Crystal record: Zr4Co3NiBi4 (P-43m)

Zr4Co3NiBi4 was built from ZrNiBi (F-43m) by replacing 75% of the Ni by Co in an ordered pattern.

How was it computed?
The geometry is from r2SCAN (500 eV cutoff) under symmetry constraints. Values from the hybrid HSE06, PBEsol and the machine-learned potential MACE-MPA-0 follow a separate relaxation.

Computing times, on virtual CPUs of a shared AMD EPYC server
Method | k-points | One run
r2SCAN | 5×5×5 | 57 s on 1 CPU
PBEsol | 5×5×5 | 44 s on 1 CPU
HSE06 | 5×5×5 | 1.7 min on 6 CPUs
MACE-MPA-0 | n/a | 1 s on 1 CPU
One run is the wall time to compute the 12-atom cell from scratch, at fixed geometry with those k-points, plus any analysis of its bands, orbitals and charges, which differs between methods.

The properties listed below are for a state with no moment on Co or Ni. HSE06 tends to make a metal's bands too wide and its moments too large, so a GGA is often nearer to measurement. The density of states is a broadened average over interpolated bands, and can be 20% or more from the value at the Fermi level itself.

Where are the atoms?
The crystal is cubic (P-43m). Its primitive cell in POSCAR format:
Zr4Co3NiBi4
1.0
0 0 6.1974
6.1974 0 0
0 6.1974 0
Co Ni Zr Bi
3 1 4 4
Direct
0.75 0.75 0.75
0.75 0.25 0.25
0.25 0.75 0.25
0.25 0.25 0.75
0.9974 0.9974 0.0026
0.9974 0.5026 0.4974
0.5026 0.9974 0.4974
0.5026 0.5026 0.0026
0.4996 0.4996 0.5004
0.4996 0.0004 0.9996
0.0004 0.4996 0.9996
0.0004 0.0004 0.5004

What does the calculation predict?
Property | r2SCAN | HSE06 | PBEsol | MACE-MPA-0
Formation energy (eV/atom) | −0.417 | −0.401 | −0.465 | −0.402
Volume per atom (Å³) | 19.84 | 19.48 | 19.40 | 20.10
Bulk modulus (GPa) | 127 | n/a | 130 | 142
Density of states within 0.4 eV of E_F (states/eV per atom) | 0.35 | 0.26 | 0.37 | n/a
Shear modulus (GPa) | 66 | n/a | 66 | 66
Debye temperature from elasticity (K) | 314 | n/a | 313 | 317

It has no band gap in r2SCAN, and the states at the Fermi level are mainly Zr d and Co d. It has none in HSE06 either.

What is known of its stability?
At 0 K, PBEsol finds no imaginary vibration at the zone centre.